Computed properties of ZnTeSe2 (C2/m)

ZnTeSe2 was built from HgTeSe2 (C2/m) by replacing Hg by Zn.

Method
Structure relaxed by rev-vdW-DF2 in the program VASP. Relaxed separately: r2SCAN+D3(BJ) (VASP).

Computing times, on virtual CPUs of a shared Intel Xeon server
Method | k-points | One run
rev-vdW-DF2 (VASP) | 11×11×5 | 2 min on 1 CPU
r2SCAN+D3(BJ) (VASP) | 11×11×5 | 4.7 min on 2 CPUs
sX-LDA (VASP) | 6×6×3 | 9.5 min on 16 CPUs
One run is the wall time to compute the 4-atom cell from scratch, at fixed geometry with those k-points, plus any analysis of its bands, orbitals and charges, which differs between methods.

A machine-learned potential finds that this structure, once disturbed, distorts and gains at least 5 meV per atom. The Fermi velocity is from interpolated bands, which at times puts it 10 to 20% too low. The density of states is a broadened average over interpolated bands, and can be 20% or more from the value at the Fermi level itself.

Properties
Property | Method and value
Formation energy (eV/atom) | rev-vdW-DF2 gives −0.208, r2SCAN+D3(BJ) gives −0.247
Volume per atom (Å³) | rev-vdW-DF2 gives 23.97, r2SCAN+D3(BJ) gives 23.40
Bulk modulus (GPa) | rev-vdW-DF2 gives 46
Density of states at E_F (states/eV per atom) | rev-vdW-DF2 gives 0.16, r2SCAN+D3(BJ) gives 0.10
Shear modulus (GPa) | rev-vdW-DF2 gives 25
Mean Fermi velocity (10⁵ m/s) | rev-vdW-DF2 gives 4.0

It has no band gap in rev-vdW-DF2, and the states at the Fermi level are mainly Te p and Se p.

Structure
{"space_group": "C2/m (No. 12)", "abc_angstrom": [7.045, 3.992, 7.606], "angles": [90, 116.27, 90], "sites": [["Se", "4i", 0.185, 0, 0.793], ["Te", "2d", 0, 0.5, 0.5], ["Zn", "2a", 0, 0, 0]]}